Relaxed structures: ScAlN2

In ScAlN2, every Sc atom was replaced by Ti, Ga, Y or In. Each began in the structure of ScAlN2, and the atoms and the lattice relaxed within its symmetry.

GaAlN2 (Pmmn), relaxed in PBEsol (VASP):
{"group": "Pmmn", "origin": 2, "cell": {"a": 2.927, "b": 4.131, "c": 5.861}, "sites": [["Al", "2a", 0.25, 0.25, 0.6222], ["Ga", "2a", 0.25, 0.25, 0.1275], ["N", "2b", 0.25, 0.75, 0.1338], ["N", "2b", 0.25, 0.75, 0.6167]]}

InAlN2 (Pmmn), unstable to distortion according to a learned potential, relaxed in PBEsol (VASP):
{"group": "Pmmn", "origin": 2, "cell": {"a": 3.047, "b": 4.42, "c": 6.235}, "sites": [["Al", "2a", 0.25, 0.25, 0.6131], ["In", "2a", 0.25, 0.25, 0.1332], ["N", "2b", 0.25, 0.75, 0.1552], ["N", "2b", 0.25, 0.75, 0.5983]]}

InAlN2 (Pmmn), held on the lattice of ScAlN2, relaxed in PBEsol (VASP):
{"group": "Pmmn", "origin": 2, "cell": {"a": 3.004, "b": 4.361, "c": 5.995}, "sites": [["Al", "2a", 0.25, 0.25, 0.6147], ["In", "2a", 0.25, 0.25, 0.1317], ["N", "2b", 0.25, 0.75, 0.1541], ["N", "2b", 0.25, 0.75, 0.599]]}
